Relaxed structures: SrPbCdO2Cl2

One point defect at a time was put into SrPbCdO2Cl2: Sr vacancy; Cd vacancy; Pb-on-Cd antisite. The perfect cell has 28 atoms. Its lattice was held, and the atoms relaxed.

SrPbCdO2Cl2 (Cm), relaxed in r2SCAN:
{"group": "Cm", "cell": {"a": 12.241, "b": 3.887, "c": 7.506, "beta": 121.97}, "sites": [["Cd", "2a", 0.1885, 0, 0.7348], ["Cl", "2a", 0.1064, 0.5, 0.3832], ["Cl", "2a", 0.2368, 0.5, 0.0395], ["O", "2a", 0.0001, 0, 0.6648], ["O", "2a", 0.3779, 0, 0.8115], ["Pb", "2a", 0.382, 0, 0.5131], ["Sr", "2a", 0.0057, 0, 0.001]]}

SrPbCdO2Cl2 (Cm), relaxed in PBEsol:
{"group": "Cm", "cell": {"a": 12.144, "b": 3.863, "c": 7.411, "beta": 122.05}, "sites": [["Cd", "2a", 0.189, 0, 0.736], ["Cl", "2a", 0.1076, 0.5, 0.3842], ["Cl", "2a", 0.2357, 0.5, 0.043], ["O", "2a", 0.3787, 0, 0.8136], ["O", "2a", 0.4996, 0.5, 0.6626], ["Pb", "2a", 0.3802, 0, 0.5076], ["Sr", "2a", 0.0065, 0, 0.0009]]}

A neutral Sr vacancy in SrPbCdO2Cl2 (Cm), 28-atom cell, spin-polarized, relaxed in r2SCAN:
27
Lattice="0 7.7731 0 3.9514 -3.8865 -6.3821 -8.2898 -3.8865 -6.3374" pbc="T T T"
Sr -4.203 -3.887 -12.59
Cl -4.54 -5.749 -10.116
Cl -4.54 -2.024 -10.116
Pb -1.642 0 -9.505
Pb -1.721 -3.887 -9.433
O -0.84 -1.969 -8.491
O -0.84 1.969 -8.491
Cd -4.839 0 -8.223
Cd -4.976 -3.887 -8.02
Cd 1.155 -1.983 -7.966
Cd 1.155 1.983 -7.966
O -2.919 -3.887 -7.552
O -2.839 0 -7.608
Sr -2.158 -1.946 -6.355
Sr -2.158 1.946 -6.355
Cl -5.484 -1.866 -6.272
Cl -5.484 1.866 -6.272
Cl 0.572 0 -6.012
Cl 0.408 3.887 -6.009
Cl -2.245 0 -3.856
Cl -2.43 3.887 -3.936
Pb 0.449 1.942 -2.986
Pb 0.449 5.831 -2.986
O 1.298 0 -2.398
O 1.349 3.887 -2.268
O -0.785 2.149 -1.286
O -0.785 5.624 -1.286

A neutral Sr vacancy in SrPbCdO2Cl2 (Cm), 28-atom cell, spin-polarized, relaxed in PBEsol:
27
Lattice="0 7.7261 0 3.9147 -3.8631 -6.2926 -8.229 -3.8631 -6.2586" pbc="T T T"
Cl -4.425 -5.701 -9.981
Cl -4.425 -2.026 -9.981
Pb -1.636 0 -9.416
Pb -1.727 -3.863 -9.328
O -0.848 -1.959 -8.38
O -0.848 1.959 -8.38
Cd -4.806 0 -8.116
Cd -4.958 -3.863 -7.897
Cd 1.139 -1.967 -7.855
Cd 1.139 1.967 -7.855
O -2.822 0 -7.503
O -2.911 -3.863 -7.435
Sr -2.16 -1.93 -6.255
Sr -2.16 1.93 -6.255
Sr -8.057 0 -6.169
Cl -5.411 -1.85 -6.13
Cl -5.411 1.85 -6.13
Cl 0.484 0 -5.918
Cl 0.361 3.863 -5.906
Cl -2.463 3.863 -3.886
Cl -2.257 0 -3.795
Pb 0.431 1.93 -3.011
Pb 0.431 5.796 -3.011
O 1.292 0 -2.365
O 1.354 3.863 -2.241
O -0.785 2.147 -1.273
O -0.785 5.579 -1.273

A neutral Cd vacancy in SrPbCdO2Cl2 (Cm), 28-atom cell, spin-polarized, relaxed in r2SCAN:
27
Lattice="0 7.7731 0 3.9514 -3.8865 -6.3821 -8.2898 -3.8865 -6.3374" pbc="T T T"
Cl -4.555 -5.83 -10.246
Cl -4.535 -1.943 -10.217
Pb -1.628 -3.906 -9.438
Pb -1.628 0.02 -9.438
O -0.867 -1.943 -8.569
O -0.791 1.943 -8.587
Cd 1.191 -1.943 -8.115
Cd -4.917 -3.933 -8.028
Cd -4.917 0.047 -8.028
O -2.878 -3.897 -7.572
O -2.878 0.01 -7.572
Sr -2.066 -1.943 -6.302
Sr 3.866 -0.018 -6.338
Sr -1.92 1.943 -6.341
Sr 3.866 3.904 -6.338
Cl -5.646 -1.943 -6.214
Cl 0.521 -0.116 -6.108
Cl -5.543 1.943 -6.095
Cl 0.521 4.002 -6.108
Cl -2.349 0.078 -3.965
Cl -2.349 3.809 -3.965
Pb 0.457 1.943 -3.159
Pb 0.359 5.83 -2.88
O 1.317 -0.047 -2.189
O 1.317 3.934 -2.189
O -0.727 1.943 -1.256
O -0.687 5.83 -1.084

A neutral Cd vacancy in SrPbCdO2Cl2 (Cm), 28-atom cell, spin-polarized, relaxed in PBEsol (doubtful):
27
Lattice="0 7.7261 0 3.9147 -3.8631 -6.2926 -8.229 -3.8631 -6.2586" pbc="T T T"
Cl -4.502 -5.795 -10.112
Cl -4.544 -1.932 -10.093
Pb -1.605 -3.909 -9.342
Pb -1.605 0.046 -9.342
O -0.83 1.932 -8.483
O -0.848 -1.932 -8.439
Cd 1.186 -1.932 -7.987
Cd -4.883 -3.909 -7.931
Cd -4.883 0.046 -7.931
O -2.864 -3.867 -7.464
O -2.864 0.004 -7.464
Sr 3.862 -0.005 -6.262
Sr -1.877 1.932 -6.278
Sr 3.862 3.868 -6.262
Sr -2.057 -1.932 -6.215
Cl -5.62 -1.932 -6.093
Cl -5.553 1.932 -6.004
Cl 0.5 -0.161 -5.932
Cl 0.5 4.024 -5.932
Cl -2.347 0.08 -3.917
Cl -2.347 3.783 -3.917
Pb 0.458 1.932 -3.158
Pb 0.348 5.795 -2.906
O 1.308 -0.039 -2.17
O 1.308 3.902 -2.17
O -0.715 1.932 -1.227
O -0.69 5.795 -1.092

A neutral Pb-on-Cd antisite in SrPbCdO2Cl2 (Cm), 28-atom cell, relaxed in r2SCAN:
28
Lattice="0 7.7731 0 3.9514 -3.8865 -6.3821 -8.2898 -3.8865 -6.3374" pbc="T T T"
Cl -4.566 -1.943 -10.298
Cl -4.574 -5.83 -10.222
Pb -1.78 -3.85 -9.482
Pb -1.78 -0.036 -9.482
O -1.11 1.943 -8.551
O -6.942 -3.825 -8.484
O -0.811 -1.943 -8.508
O -6.942 -0.062 -8.484
Cd 1.205 -1.943 -8.072
Pb 1.19 1.943 -8.143
Cd -4.935 -3.798 -8.038
Cd -4.935 -0.089 -8.038
O -2.941 -3.789 -7.552
O -2.941 -0.097 -7.552
Sr -2.285 1.943 -6.408
Sr -8.117 -3.852 -6.283
Sr -2.003 -1.943 -6.336
Sr -8.117 -0.035 -6.283
Cl 0.565 0.007 -6.105
Cl -5.446 1.943 -6.132
Cl 0.565 3.879 -6.105
Cl -5.587 -1.943 -6.013
Cl -2.408 0.053 -4.011
Cl -2.408 3.833 -4.011
Pb 0.449 1.943 -3.12
Pb 0.557 5.83 -3.021
O -0.75 1.943 -1.185
O -0.496 5.83 -1.058

A neutral Pb-on-Cd antisite in SrPbCdO2Cl2 (Cm), 28-atom cell, relaxed in PBEsol:
28
Lattice="0 7.7261 0 3.9147 -3.8631 -6.2926 -8.229 -3.8631 -6.2586" pbc="T T T"
Cl -4.52 -1.932 -10.165
Cl -4.544 -5.795 -10.084
Pb -1.779 -3.825 -9.39
Pb -1.779 -0.038 -9.39
O -1.121 1.932 -8.455
O -6.889 -3.801 -8.392
O -0.808 -1.932 -8.407
O -6.889 -0.062 -8.392
Cd 1.19 -1.932 -7.951
Pb 1.174 1.932 -8.024
Cd -4.9 -3.771 -7.924
Cd -4.9 -0.092 -7.924
O -2.922 -3.761 -7.435
O -2.922 -0.102 -7.435
Sr -2.275 1.932 -6.326
Sr -8.048 -3.829 -6.21
Sr -1.977 -1.932 -6.249
Sr -8.048 -0.034 -6.21
Cl 0.528 0.01 -5.998
Cl -5.408 1.932 -6.025
Cl 0.528 3.853 -5.998
Cl -5.577 -1.932 -5.913
Cl -2.381 0.047 -3.943
Cl -2.381 3.816 -3.943
Pb 0.441 1.932 -3.114
Pb 0.561 5.795 -3.022
O -0.743 1.932 -1.157
O -0.488 5.795 -1.044
